Ba3V2O7 (I4/mmm)

Ba3V2O7 was modelled from Ba3Zr2S7 (I4/mmm) by replacing S by O, then replacing Zr by V.

Method
We optimised the atoms and lattice with plane-wave PBE, keeping the symmetry. For comparison we relaxed it with the machine-learned potential SevenNet-0.

Computing times, on virtual CPUs of a shared Intel Xeon (Granite Rapids) server
Method | k-points | One run
PBE | 7×7×7 | 86 s on 1 CPU
HSE06 | 4×4×4 | 2.3 min on 8 CPUs
SevenNet-0 | n/a | under 1 s on 1 CPU
One run is the wall time to compute the 12-atom cell from scratch, at fixed geometry with those k-points, plus any analysis of its bands, orbitals and charges, which differs between methods.

The density of states is a broadened average over interpolated bands, and can be 20% or more from the value at the Fermi level itself. The orbitals' densities at the program's own Fermi level add up to more than the PBE density of states. Two such values in three are over 10% too low, and some by half. PBE: This metal's phonons change too much with the k-mesh or smearing to give. PBE often misses the gap of magnetic compounds like this one. Bulk Ba3V2O7 was computed with parallel spins. At its relaxed geometry under PBE, the lower of two antiparallel starts ends within 15 meV per magnetic atom, so the true order is left open.

Structure
data_Ba3V2O7
_symmetry_space_group_name_H-M 'I4/mmm'
_symmetry_Int_Tables_number 139
_cell_length_a 3.984
_cell_length_b 3.984
_cell_length_c 21.192
_cell_angle_alpha 90
_cell_angle_beta 90
_cell_angle_gamma 90
loop_
_atom_site_label
_atom_site_fract_x
_atom_site_fract_y
_atom_site_fract_z
O1 0 0.5 0.0935
O2 0 0 0.5
O3 0 0 0.3157
V1 0 0 0.4066
Ba1 0 0 0.1819
Ba2 0 0 0

Properties
Property | PBE | SevenNet-0
Formation energy (eV/atom) | −2.670 | n/a
Spin moment per atom (μB) | 0.16 | n/a
Volume per atom (Å³) | 14.01 | 14.69
Bulk modulus (GPa) | 111 | 90
Density of states within 0.4 eV of E_F (states/eV per atom) | 0.34 | n/a
Shear modulus (GPa) | 60 | 46
Debye temperature from elasticity (K) | 428 | 380

It has no band gap in PBE, and the states at the Fermi level are mainly V d.

Stability
At 0 K, PBE finds no imaginary vibration at the zone centre.